Relaxed structures: C5H5Br3GaN

In C5H5Br3GaN, every Br atom was replaced by F, Cl or I. Each began in the structure of C5H5Br3GaN, and the atoms and the lattice relaxed within its symmetry.

C5H5Br3GaN (P21/c), relaxed in rVV10 (our DFT code):
{"group": "P2_1/c", "cell": {"a": 6.664, "b": 16.081, "c": 10.134, "beta": 117.16}, "sites": [["Br", "4e", 0.148, 0.6209, 0.0496], ["Br", "4e", 0.1755, 0.1894, 0.2321], ["Br", "4e", 0.4612, 0.6215, 0.4797], ["C", "4e", 0.0931, 0.64, 0.6846], ["C", "4e", 0.1356, 0.5553, 0.6885], ["C", "4e", 0.355, 0.5265, 0.7756], ["C", "4e", 0.4719, 0.6673, 0.8497], ["C", "4e", 0.4748, 0.0833, 0.6434], ["Ga", "4e", 0.1779, 0.6844, 0.2671], ["H", "4e", 0.0025, 0.0129, 0.8755], ["H", "4e", 0.0751, 0.1656, 0.8806], ["H", "4e", 0.3017, 0.0634, 0.5747], ["H", "4e", 0.393, 0.0396, 0.2806], ["H", "4e", 0.4027, 0.2139, 0.5868], ["N", "4e", 0.2592, 0.6948, 0.7649]]}

C5H5Br3GaN (P21/c), relaxed in BEEF-vdW (VASP):
{"group": "P2_1/c", "cell": {"a": 7.061, "b": 16.531, "c": 10.855, "beta": 117.94}, "sites": [["Br", "4e", 0.1511, 0.1861, 0.2308], ["Br", "4e", 0.1546, 0.6256, 0.0644], ["Br", "4e", 0.4548, 0.6239, 0.4701], ["C", "4e", 0.1018, 0.6442, 0.6916], ["C", "4e", 0.1426, 0.5622, 0.6918], ["C", "4e", 0.3515, 0.534, 0.7722], ["C", "4e", 0.4615, 0.6704, 0.8463], ["C", "4e", 0.4869, 0.0891, 0.65], ["Ga", "4e", 0.1823, 0.6838, 0.2698], ["H", "4e", 0.0121, 0.5214, 0.63], ["H", "4e", 0.0574, 0.1688, 0.8689], ["H", "4e", 0.3228, 0.0699, 0.5867], ["H", "4e", 0.3877, 0.0297, 0.2741], ["H", "4e", 0.4194, 0.2152, 0.5936], ["N", "4e", 0.259, 0.6973, 0.7686]]}

C5H5Br3GaN (P21/c), relaxed in r2SCAN+D3(BJ) (our DFT code):
{"group": "P2_1/c", "cell": {"a": 6.676, "b": 16.081, "c": 10.198, "beta": 116.99}, "sites": [["Br", "4e", 0.1569, 0.6247, 0.0561], ["Br", "4e", 0.1621, 0.1873, 0.2301], ["Br", "4e", 0.462, 0.6238, 0.4772], ["C", "4e", 0.0995, 0.6419, 0.6885], ["C", "4e", 0.1404, 0.5577, 0.691], ["C", "4e", 0.3572, 0.5286, 0.7768], ["C", "4e", 0.4738, 0.0847, 0.6424], ["C", "4e", 0.4741, 0.6681, 0.8517], ["Ga", "4e", 0.1851, 0.6853, 0.2697], ["H", "4e", 0.0034, 0.5159, 0.6271], ["H", "4e", 0.0664, 0.1677, 0.8758], ["H", "4e", 0.3029, 0.0646, 0.5746], ["H", "4e", 0.3942, 0.0371, 0.2808], ["H", "4e", 0.4015, 0.2143, 0.5852], ["N", "4e", 0.264, 0.6958, 0.7685]]}

C5H5Br3GaN (P21/c), relaxed in HSE06+D3(BJ) (our DFT code):
{"group": "P2_1/c", "cell": {"a": 6.668, "b": 16.012, "c": 10.173, "beta": 117.21}, "sites": [["Br", "4e", 0.152, 0.6229, 0.0554], ["Br", "4e", 0.1666, 0.1885, 0.2317], ["Br", "4e", 0.4595, 0.6238, 0.4771], ["C", "4e", 0.096, 0.6412, 0.6872], ["C", "4e", 0.1376, 0.5569, 0.6899], ["C", "4e", 0.3553, 0.5281, 0.7754], ["C", "4e", 0.4706, 0.6681, 0.8493], ["C", "4e", 0.4759, 0.0846, 0.6444], ["Ga", "4e", 0.1808, 0.6852, 0.2684], ["H", "4e", 0.0005, 0.5147, 0.6263], ["H", "4e", 0.0712, 0.1667, 0.877], ["H", "4e", 0.3039, 0.0648, 0.5767], ["H", "4e", 0.393, 0.0378, 0.2796], ["H", "4e", 0.4046, 0.2146, 0.5878], ["N", "4e", 0.2601, 0.6954, 0.7665]]}

C5H5Br3GaN (P21/c), relaxed in LDA (SIESTA):
{"group": "P2_1/c", "cell": {"a": 6.403, "b": 15.639, "c": 9.632, "beta": 116.52}, "sites": [["Br", "4e", 0.1423, 0.6198, 0.0442], ["Br", "4e", 0.1897, 0.1946, 0.2324], ["Br", "4e", 0.4555, 0.6209, 0.4838], ["C", "4e", 0.0827, 0.6368, 0.6816], ["C", "4e", 0.1265, 0.5488, 0.6881], ["C", "4e", 0.3554, 0.5194, 0.7796], ["C", "4e", 0.4679, 0.0787, 0.6371], ["C", "4e", 0.475, 0.6656, 0.8541], ["Ga", "4e", 0.172, 0.6866, 0.2665], ["H", "4e", 0.0208, 0.0037, 0.8783], ["H", "4e", 0.0968, 0.1637, 0.8882], ["H", "4e", 0.2832, 0.0582, 0.5636], ["H", "4e", 0.3932, 0.2153, 0.5773], ["H", "4e", 0.3963, 0.0506, 0.2868], ["N", "4e", 0.2549, 0.6931, 0.7642]]}

C5H5F3GaN (P21/c), relaxed in rVV10 (our DFT code):
{"group": "P2_1/c", "cell": {"a": 4.915, "b": 15.533, "c": 8.812, "beta": 110.35}, "sites": [["C", "4e", 0.0221, 0.6308, 0.6771], ["C", "4e", 0.0588, 0.5422, 0.6784], ["C", "4e", 0.3289, 0.5069, 0.7671], ["C", "4e", 0.4461, 0.0618, 0.6456], ["C", "4e", 0.4954, 0.1498, 0.6491], ["F", "4e", 0.1491, 0.6384, 0.0835], ["F", "4e", 0.2108, 0.1944, 0.2343], ["F", "4e", 0.3865, 0.6386, 0.4445], ["Ga", "4e", 0.1599, 0.6935, 0.2655], ["H", "4e", 0.1241, 0.0018, 0.8898], ["H", "4e", 0.1847, 0.1607, 0.8913], ["H", "4e", 0.2332, 0.0372, 0.5739], ["H", "4e", 0.3276, 0.195, 0.5835], ["H", "4e", 0.3632, 0.0625, 0.2692], ["N", "4e", 0.2429, 0.6833, 0.7626]]}

C5H5F3GaN (P21/c), relaxed in HSE06+D3(BJ) (our DFT code):
{"group": "P2_1/c", "cell": {"a": 5.161, "b": 15.423, "c": 8.874, "beta": 112.68}, "sites": [["C", "4e", 0.0254, 0.6267, 0.6827], ["C", "4e", 0.0675, 0.5385, 0.6838], ["C", "4e", 0.3347, 0.5057, 0.7675], ["C", "4e", 0.4485, 0.0624, 0.6513], ["C", "4e", 0.4961, 0.6498, 0.844], ["F", "4e", 0.1395, 0.6432, 0.0865], ["F", "4e", 0.1883, 0.1958, 0.2318], ["F", "4e", 0.393, 0.645, 0.442], ["Ga", "4e", 0.1545, 0.6967, 0.2658], ["H", "4e", 0.1088, 0.5032, 0.3808], ["H", "4e", 0.18, 0.1548, 0.8818], ["H", "4e", 0.2375, 0.0399, 0.5834], ["H", "4e", 0.3416, 0.1967, 0.5955], ["H", "4e", 0.3728, 0.0634, 0.27], ["N", "4e", 0.2374, 0.6808, 0.762]]}

C5H5Cl3GaN (P21/c), relaxed in rVV10 (our DFT code):
{"group": "P2_1/c", "cell": {"a": 6.324, "b": 15.817, "c": 9.695, "beta": 116.09}, "sites": [["C", "4e", 0.0846, 0.6338, 0.6912], ["C", "4e", 0.1278, 0.5477, 0.6926], ["C", "4e", 0.3576, 0.518, 0.7761], ["C", "4e", 0.4628, 0.0755, 0.6433], ["C", "4e", 0.483, 0.6608, 0.8527], ["Cl", "4e", 0.1504, 0.6284, 0.0623], ["Cl", "4e", 0.1686, 0.1923, 0.2244], ["Cl", "4e", 0.4509, 0.6285, 0.4771], ["Ga", "4e", 0.178, 0.6891, 0.2735], ["H", "4e", 0.0178, 0.0049, 0.8709], ["H", "4e", 0.0914, 0.16, 0.8714], ["H", "4e", 0.2817, 0.0549, 0.5771], ["H", "4e", 0.3843, 0.208, 0.5845], ["H", "4e", 0.3963, 0.0491, 0.2788], ["N", "4e", 0.2601, 0.6891, 0.7707]]}

C5H5Cl3GaN (P21/c), relaxed in r2SCAN+D3(BJ) (our DFT code):
{"group": "P2_1/c", "cell": {"a": 6.327, "b": 15.815, "c": 9.738, "beta": 115.79}, "sites": [["C", "4e", 0.0893, 0.6363, 0.6936], ["C", "4e", 0.1315, 0.5507, 0.6946], ["C", "4e", 0.3586, 0.5211, 0.7782], ["C", "4e", 0.4638, 0.078, 0.6409], ["C", "4e", 0.4823, 0.6628, 0.855], ["Cl", "4e", 0.1574, 0.6305, 0.0675], ["Cl", "4e", 0.1595, 0.19, 0.223], ["Cl", "4e", 0.4499, 0.6299, 0.475], ["Ga", "4e", 0.182, 0.6888, 0.2752], ["H", "4e", 0.0124, 0.0084, 0.8692], ["H", "4e", 0.0844, 0.1627, 0.869], ["H", "4e", 0.285, 0.0575, 0.5745], ["H", "4e", 0.3868, 0.2097, 0.5822], ["H", "4e", 0.3968, 0.0457, 0.2808], ["N", "4e", 0.2624, 0.691, 0.7732]]}

C5H5Cl3GaN (P21/c), relaxed in HSE06+D3(BJ) (our DFT code):
{"group": "P2_1/c", "cell": {"a": 6.354, "b": 15.795, "c": 9.786, "beta": 116.14}, "sites": [["C", "4e", 0.087, 0.6362, 0.6933], ["C", "4e", 0.1296, 0.5508, 0.6937], ["C", "4e", 0.3566, 0.5214, 0.7762], ["C", "4e", 0.4666, 0.0785, 0.6436], ["C", "4e", 0.4787, 0.6631, 0.8525], ["Cl", "4e", 0.1537, 0.6292, 0.0684], ["Cl", "4e", 0.1607, 0.1905, 0.2237], ["Cl", "4e", 0.4483, 0.6299, 0.4741], ["Ga", "4e", 0.1792, 0.6886, 0.2745], ["H", "4e", 0.014, 0.0083, 0.8698], ["H", "4e", 0.0872, 0.1622, 0.8687], ["H", "4e", 0.2874, 0.0582, 0.5779], ["H", "4e", 0.3903, 0.21, 0.5852], ["H", "4e", 0.3951, 0.0453, 0.2784], ["N", "4e", 0.2593, 0.691, 0.772]]}

C5H5Cl3GaN (P21/c), relaxed in LDA (SIESTA):
{"group": "P2_1/c", "cell": {"a": 6.076, "b": 15.429, "c": 9.225, "beta": 115.58}, "sites": [["C", "4e", 0.0763, 0.633, 0.6847], ["C", "4e", 0.1185, 0.5436, 0.6896], ["C", "4e", 0.3574, 0.5127, 0.7791], ["C", "4e", 0.4546, 0.072, 0.6377], ["C", "4e", 0.4897, 0.6604, 0.8552], ["Cl", "4e", 0.1477, 0.6267, 0.0521], ["Cl", "4e", 0.1813, 0.1953, 0.2286], ["Cl", "4e", 0.4489, 0.625, 0.479], ["Ga", "4e", 0.1763, 0.6894, 0.2701], ["H", "4e", 0.038, 0.5013, 0.3767], ["H", "4e", 0.111, 0.161, 0.8834], ["H", "4e", 0.2621, 0.0503, 0.565], ["H", "4e", 0.3689, 0.2101, 0.5772], ["H", "4e", 0.3974, 0.0584, 0.2853], ["N", "4e", 0.2596, 0.6892, 0.767]]}

C5H5I3GaN (P21/c), relaxed in BEEF-vdW (VASP):
{"group": "P2_1/c", "cell": {"a": 7.599, "b": 17.235, "c": 11.648, "beta": 119.76}, "sites": [["C", "4e", 0.1101, 0.655, 0.669], ["C", "4e", 0.1477, 0.5761, 0.6703], ["C", "4e", 0.3455, 0.5489, 0.7478], ["C", "4e", 0.4515, 0.68, 0.8161], ["C", "4e", 0.4997, 0.6019, 0.821], ["Ga", "4e", 0.1894, 0.6778, 0.2417], ["H", "4e", 0.0231, 0.537, 0.6122], ["H", "4e", 0.041, 0.1786, 0.8889], ["H", "4e", 0.3447, 0.0835, 0.6178], ["H", "4e", 0.3788, 0.0123, 0.251], ["H", "4e", 0.4344, 0.223, 0.627], ["I", "4e", 0.1536, 0.175, 0.2649], ["I", "4e", 0.1681, 0.6198, 0.0321], ["I", "4e", 0.4746, 0.6191, 0.4558], ["N", "4e", 0.2597, 0.7059, 0.7419]]}

C5H5I3GaN (P21/c), relaxed in r2SCAN+D3(BJ) (our DFT code):
{"group": "P2_1/c", "cell": {"a": 7.158, "b": 16.705, "c": 10.971, "beta": 118.3}, "sites": [["C", "4e", 0.1102, 0.6486, 0.6739], ["C", "4e", 0.1496, 0.5676, 0.6772], ["C", "4e", 0.3545, 0.5398, 0.7604], ["C", "4e", 0.4631, 0.6743, 0.831], ["C", "4e", 0.4866, 0.0941, 0.6624], ["Ga", "4e", 0.1893, 0.6834, 0.2509], ["H", "4e", 0.0205, 0.5272, 0.6163], ["H", "4e", 0.0467, 0.1733, 0.8886], ["H", "4e", 0.325, 0.075, 0.5965], ["H", "4e", 0.3898, 0.0235, 0.2653], ["H", "4e", 0.4197, 0.2188, 0.6083], ["I", "4e", 0.1666, 0.6208, 0.0343], ["I", "4e", 0.1685, 0.1819, 0.2547], ["I", "4e", 0.4751, 0.621, 0.4693], ["N", "4e", 0.2647, 0.7009, 0.7507]]}

C5H5I3GaN (P21/c), relaxed in HSE06+D3(BJ) (our DFT code):
{"group": "P2_1/c", "cell": {"a": 7.067, "b": 16.524, "c": 10.804, "beta": 118.35}, "sites": [["C", "4e", 0.1052, 0.6466, 0.6716], ["C", "4e", 0.1454, 0.5648, 0.6762], ["C", "4e", 0.3525, 0.5371, 0.7615], ["C", "4e", 0.4609, 0.673, 0.8314], ["C", "4e", 0.4873, 0.0921, 0.6606], ["Ga", "4e", 0.1832, 0.6839, 0.2501], ["H", "4e", 0.0151, 0.5237, 0.6147], ["H", "4e", 0.054, 0.1712, 0.8927], ["H", "4e", 0.3236, 0.0731, 0.593], ["H", "4e", 0.3887, 0.0268, 0.2675], ["H", "4e", 0.4209, 0.2182, 0.607], ["I", "4e", 0.1572, 0.6188, 0.0316], ["I", "4e", 0.1769, 0.1847, 0.2536], ["I", "4e", 0.4723, 0.6208, 0.4711], ["N", "4e", 0.2607, 0.6994, 0.7492]]}

C5H5I3GaN (P21/c), relaxed in LDA (SIESTA):
{"group": "P2_1/c", "cell": {"a": 6.811, "b": 16.217, "c": 10.366, "beta": 117.92}, "sites": [["C", "4e", 0.0975, 0.6433, 0.6631], ["C", "4e", 0.14, 0.5584, 0.6718], ["C", "4e", 0.3581, 0.5304, 0.7612], ["C", "4e", 0.4703, 0.6719, 0.8293], ["C", "4e", 0.4741, 0.088, 0.66], ["Ga", "4e", 0.1787, 0.6848, 0.2425], ["H", "4e", 0.0001, 0.0145, 0.8902], ["H", "4e", 0.0739, 0.1688, 0.9054], ["H", "4e", 0.298, 0.0686, 0.5877], ["H", "4e", 0.3973, 0.0372, 0.2712], ["H", "4e", 0.4049, 0.2202, 0.6051], ["I", "4e", 0.155, 0.617, 0.0172], ["I", "4e", 0.1952, 0.1881, 0.2616], ["I", "4e", 0.4717, 0.6183, 0.4712], ["N", "4e", 0.2604, 0.6981, 0.7421]]}

C5H5I3GaN (P21/c), held on the lattice of C5H5Br3GaN, relaxed in rVV10 (our DFT code):
{"group": "P2_1/c", "cell": {"a": 6.66, "b": 16.085, "c": 10.13, "beta": 117.08}, "sites": [["C", "4e", 0.0868, 0.6493, 0.7247], ["C", "4e", 0.1181, 0.5643, 0.7196], ["C", "4e", 0.3309, 0.5313, 0.8092], ["C", "4e", 0.4604, 0.668, 0.9048], ["C", "4e", 0.4964, 0.0839, 0.5978], ["Ga", "4e", 0.1795, 0.6794, 0.325], ["H", "4e", 0.0216, 0.0256, 0.8557], ["H", "4e", 0.0751, 0.1785, 0.8427], ["H", "4e", 0.3274, 0.0608, 0.5283], ["H", "4e", 0.3631, 0.0346, 0.3044], ["H", "4e", 0.4123, 0.2111, 0.5213], ["I", "4e", 0.1387, 0.6034, 0.0931], ["I", "4e", 0.2017, 0.1858, 0.172], ["I", "4e", 0.4871, 0.6159, 0.5573], ["N", "4e", 0.2551, 0.6998, 0.816]]}

C5H5I3GaN (P21/c), held on the lattice of C5H5Br3GaN, relaxed in r2SCAN+D3(BJ) (our DFT code):
{"group": "P2_1/c", "cell": {"a": 6.687, "b": 16.083, "c": 10.178, "beta": 117.02}, "sites": [["C", "4e", 0.0947, 0.6524, 0.7302], ["C", "4e", 0.1247, 0.5679, 0.7246], ["C", "4e", 0.3348, 0.5347, 0.813], ["C", "4e", 0.4649, 0.6704, 0.907], ["C", "4e", 0.4934, 0.0867, 0.5954], ["Ga", "4e", 0.1895, 0.6787, 0.3291], ["H", "4e", 0.0139, 0.0297, 0.8499], ["H", "4e", 0.0651, 0.1817, 0.8362], ["H", "4e", 0.3263, 0.0635, 0.527], ["H", "4e", 0.3654, 0.0309, 0.3084], ["H", "4e", 0.4083, 0.2133, 0.521], ["I", "4e", 0.1477, 0.6049, 0.1003], ["I", "4e", 0.1855, 0.1819, 0.1687], ["I", "4e", 0.4919, 0.6181, 0.5587], ["N", "4e", 0.2618, 0.7023, 0.8202]]}

C5H5I3GaN (P21/c), held on the lattice of C5H5Br3GaN, relaxed in HSE06+D3(BJ) (our DFT code):
{"group": "P2_1/c", "cell": {"a": 6.668, "b": 15.995, "c": 10.167, "beta": 117.22}, "sites": [["C", "4e", 0.0892, 0.6498, 0.7261], ["C", "4e", 0.1219, 0.5652, 0.7212], ["C", "4e", 0.3339, 0.5329, 0.8098], ["C", "4e", 0.4594, 0.6695, 0.903], ["C", "4e", 0.4954, 0.0858, 0.5987], ["Ga", "4e", 0.1805, 0.6801, 0.3238], ["H", "4e", 0.0162, 0.0262, 0.8528], ["H", "4e", 0.0725, 0.1785, 0.8408], ["H", "4e", 0.3269, 0.0633, 0.5297], ["H", "4e", 0.3668, 0.0329, 0.3059], ["H", "4e", 0.4146, 0.2131, 0.5247], ["I", "4e", 0.1432, 0.6058, 0.0963], ["I", "4e", 0.1941, 0.1848, 0.1733], ["I", "4e", 0.4838, 0.6176, 0.5524], ["N", "4e", 0.2551, 0.7005, 0.8158]]}

C5H5I3GaN (P21/c), held on the lattice of C5H5Br3GaN, relaxed in LDA (SIESTA):
{"group": "P2_1/c", "cell": {"a": 6.394, "b": 15.659, "c": 9.646, "beta": 116.48}, "sites": [["C", "4e", 0.068, 0.6406, 0.7045], ["C", "4e", 0.1029, 0.5524, 0.7037], ["C", "4e", 0.3268, 0.5203, 0.7985], ["C", "4e", 0.4533, 0.6628, 0.8943], ["C", "4e", 0.4965, 0.0761, 0.606], ["Ga", "4e", 0.1601, 0.6869, 0.3054], ["H", "4e", 0.0452, 0.0102, 0.8738], ["H", "4e", 0.106, 0.1703, 0.8689], ["H", "4e", 0.3154, 0.0533, 0.5302], ["H", "4e", 0.3656, 0.0494, 0.2964], ["H", "4e", 0.4167, 0.2093, 0.5246], ["I", "4e", 0.1234, 0.6053, 0.0735], ["I", "4e", 0.227, 0.1976, 0.189], ["I", "4e", 0.463, 0.6152, 0.5376], ["N", "4e", 0.2403, 0.6936, 0.7979]]}
